Relaxed structures: YAlO3

The amount of Ti in YAlO3 was varied, by putting it in place of one Y atom in cells of 40 and 20 atoms. In each cell the atoms and the lattice relaxed.

Ti substituting for Y in YAlO3 (R32), 12.5% Ti, spin-polarized, relaxed in r2SCAN (VASP):
{"group": "R3", "cell": {"a": 10.597, "c": 13.727}, "sites": [["Al", "3a", 0, 0, 0.3969], ["Al", "3a", 0, 0, 0.6005], ["Al", "9b", 0.0042, 0.5032, 0.6008], ["Al", "9b", 0.1634, 0.3359, 0.7273], ["O", "9b", 0.0071, 0.1677, 0.6653], ["O", "9b", 0.0074, 0.8712, 0.4989], ["O", "9b", 0.0083, 0.6741, 0.665], ["O", "9b", 0.036, 0.8562, 0.8439], ["O", "9b", 0.0372, 0.3359, 0.8285], ["O", "9b", 0.1549, 0.7013, 0.8294], ["O", "9b", 0.1633, 0.4959, 0.666], ["O", "9b", 0.1688, 0.0089, 0.3303], ["Ti", "3a", 0, 0, 0.9075], ["Y", "3a", 0, 0, 0.1146], ["Y", "9b", 0.1661, 0.3373, 0.2235], ["Y", "9b", 0.1686, 0.8213, 0.4481]]}

Ti substituting for Y in YAlO3 (R32), 12.5% Ti, spin-polarized, relaxed in PBEsol (VASP):
{"group": "R3", "cell": {"a": 10.573, "c": 13.728}, "sites": [["Al", "3a", 0, 0, 0.3965], ["Al", "3a", 0, 0, 0.6008], ["Al", "9b", 0.0037, 0.5029, 0.6012], ["Al", "9b", 0.1631, 0.3356, 0.7272], ["O", "9b", 0.0004, 0.6596, 0.3316], ["O", "9b", 0.0056, 0.1674, 0.6654], ["O", "9b", 0.008, 0.8708, 0.4991], ["O", "9b", 0.0359, 0.8575, 0.8438], ["O", "9b", 0.0364, 0.3359, 0.8283], ["O", "9b", 0.1545, 0.7008, 0.8293], ["O", "9b", 0.1645, 0.4974, 0.666], ["O", "9b", 0.1686, 0.0072, 0.3304], ["Ti", "3a", 0, 0, 0.908], ["Y", "3a", 0, 0, 0.1137], ["Y", "9b", 0.166, 0.3374, 0.2235], ["Y", "9b", 0.1684, 0.8207, 0.4479]]}

Ti substituting for Y in YAlO3 (R32), 25% Ti, spin-polarized, relaxed in r2SCAN (VASP):
20
Lattice="2.6269 4.55 0 2.6269 -4.55 0 2.6269 1.5167 -9.0625" pbc="T T T"
O 6.144 -1.47 -9.032
O 3.535 -0.036 -9.032
O 6.082 1.507 -9.032
Al 5.254 0 -8.239
Y 2.627 1.517 -7.255
O 4.346 -1.113 -6.783
O 4.744 1.343 -6.783
O 4.045 4.32 -6.783
Ti 5.254 3.033 -5.927
Al 5.254 0 -5.461
O 3.589 -3.062 -4.662
O 3.484 0.089 -4.662
O 3.435 2.973 -4.662
Al 2.627 1.517 -3.655
Y 2.627 -1.517 -3.125
O 4.575 -1.814 -2.303
O 1.91 0.319 -2.303
O 4.022 1.494 -2.303
Y 5.254 0 -1.376
Al 2.627 1.517 -0.846

Ti substituting for Y in YAlO3 (R32), 25% Ti, spin-polarized, relaxed in PBEsol (VASP):
20
Lattice="2.6206 4.5391 0 2.6206 -4.5391 0 2.6206 1.513 -9.0573" pbc="T T T"
O 6.123 -1.485 -9.018
O 3.515 -0.021 -9.018
O 6.086 1.506 -9.018
Al 5.241 0 -8.239
Y 2.621 1.513 -7.255
O 4.325 -1.113 -6.782
O 4.736 1.35 -6.782
O 4.043 4.302 -6.782
Ti 5.241 3.026 -5.922
Al 5.241 0 -5.454
O 3.578 -3.045 -4.664
O 3.469 0.082 -4.664
O 3.436 2.963 -4.664
Al 2.621 1.513 -3.653
Y 2.621 -1.513 -3.136
O 4.557 -1.806 -2.298
O 1.907 0.311 -2.298
O 4.019 1.496 -2.298
Y 5.241 0 -1.379
Al 2.621 1.513 -0.836
